Relaxed structures: Ti2IrNiCu2Al2

One point defect at a time was put into Ti2IrNiCu2Al2: Ni-on-Cu antisite (site 2 of 2); Al-on-Ir antisite. The perfect cell has 32 atoms. Its lattice was held, and the atoms relaxed.

A neutral Ni-on-Cu antisite (site 2 of 2) in Ti2IrNiCu2Al2 (P-4m2), 32-atom cell, relaxed in r2SCAN:
{"group": "I-4m2", "cell": {"a": 8.461, "c": 12.003}, "sites": [["Al", "8i", 0, 0.2492, 0.6289], ["Al", "8i", 0, 0.251, 0.1279], ["Cu", "2a", 0, 0, 0], ["Cu", "4f", 0, 0.5, 0.0015], ["Cu", "8h", 0.25, 0.25, 0.25], ["Ir", "8g", 0.2481, 0.2481, 0.5], ["Ni", "2b", 0, 0, 0.5], ["Ni", "2c", 0, 0.5, 0.25], ["Ni", "2d", 0, 0.5, 0.75], ["Ni", "4e", 0, 0, 0.2465], ["Ti", "8i", 0, 0.2468, 0.3717], ["Ti", "8i", 0, 0.2509, 0.873]]}

A neutral Ni-on-Cu antisite (site 2 of 2) in Ti2IrNiCu2Al2 (P-4m2), 32-atom cell, relaxed in PBEsol:
{"group": "I-4m2", "cell": {"a": 8.426, "c": 11.968}, "sites": [["Al", "8i", 0, 0.2492, 0.629], ["Al", "8i", 0, 0.251, 0.1282], ["Cu", "2a", 0, 0, 0], ["Cu", "4f", 0, 0.5, 0.0016], ["Cu", "8h", 0.2498, 0.2502, 0.25], ["Ir", "8g", 0.2484, 0.2484, 0.5], ["Ni", "2b", 0, 0, 0.5], ["Ni", "2c", 0, 0.5, 0.25], ["Ni", "2d", 0, 0.5, 0.75], ["Ni", "4e", 0, 0, 0.2468], ["Ti", "8i", 0, 0.2466, 0.3719], ["Ti", "8i", 0, 0.2509, 0.8729]]}

A neutral Ni-on-Cu antisite (site 2 of 2) in Ti2IrNiCu2Al2 (P-4m2), 32-atom cell, relaxed in r2SCAN+rVV10:
{"group": "I-4m2", "cell": {"a": 8.439, "c": 11.974}, "sites": [["Al", "8i", 0, 0.2492, 0.6289], ["Al", "8i", 0, 0.2509, 0.128], ["Cu", "2a", 0, 0, 0], ["Cu", "4f", 0, 0.5, 0.0014], ["Cu", "8h", 0.25, 0.25, 0.25], ["Ir", "8g", 0.2482, 0.2482, 0.5], ["Ni", "2b", 0, 0, 0.5], ["Ni", "2c", 0, 0.5, 0.25], ["Ni", "2d", 0, 0.5, 0.75], ["Ni", "4e", 0, 0, 0.2467], ["Ti", "8i", 0, 0.2469, 0.3716], ["Ti", "8i", 0, 0.2508, 0.8728]]}

A neutral Al-on-Ir antisite in Ti2IrNiCu2Al2 (P-4m2), 32-atom cell, relaxed in r2SCAN:
{"group": "I-4m2", "cell": {"a": 8.461, "c": 12.003}, "sites": [["Al", "2d", 0, 0.5, 0.75], ["Al", "8i", 0, 0.2453, 0.6183], ["Al", "8i", 0, 0.2514, 0.123], ["Cu", "2a", 0, 0, 0], ["Cu", "2b", 0, 0, 0.5], ["Cu", "4f", 0, 0.5, 0.5035], ["Cu", "8h", 0.2439, 0.2561, 0.75], ["Ir", "2c", 0, 0.5, 0.25], ["Ir", "4e", 0, 0, 0.2506], ["Ni", "8g", 0.2496, 0.2496, 0], ["Ti", "8i", 0, 0.2446, 0.8824], ["Ti", "8i", 0, 0.2525, 0.3768]]}

A neutral Al-on-Ir antisite in Ti2IrNiCu2Al2 (P-4m2), 32-atom cell, relaxed in PBEsol:
{"group": "I-4m2", "cell": {"a": 8.426, "c": 11.968}, "sites": [["Al", "2d", 0, 0.5, 0.75], ["Al", "8i", 0, 0.2451, 0.6179], ["Al", "8i", 0, 0.2513, 0.1226], ["Cu", "2a", 0, 0, 0], ["Cu", "2b", 0, 0, 0.5], ["Cu", "4f", 0, 0.5, 0.5033], ["Cu", "8h", 0.2445, 0.2555, 0.75], ["Ir", "2c", 0, 0.5, 0.25], ["Ir", "4e", 0, 0, 0.2505], ["Ni", "8g", 0.2499, 0.2499, 0], ["Ti", "8i", 0, 0.2449, 0.8822], ["Ti", "8i", 0, 0.2524, 0.3768]]}

A neutral Al-on-Ir antisite in Ti2IrNiCu2Al2 (P-4m2), 32-atom cell, relaxed in r2SCAN+rVV10:
{"group": "I-4m2", "cell": {"a": 8.439, "c": 11.974}, "sites": [["Al", "2d", 0, 0.5, 0.75], ["Al", "8i", 0, 0.2455, 0.6183], ["Al", "8i", 0, 0.2514, 0.1229], ["Cu", "2a", 0, 0, 0], ["Cu", "2b", 0, 0, 0.5], ["Cu", "4f", 0, 0.5, 0.5033], ["Cu", "8h", 0.2443, 0.2557, 0.75], ["Ir", "2c", 0, 0.5, 0.25], ["Ir", "4e", 0, 0, 0.2505], ["Ni", "8g", 0.2497, 0.2497, 0], ["Ti", "8i", 0, 0.2448, 0.8824], ["Ti", "8i", 0, 0.2524, 0.377]]}
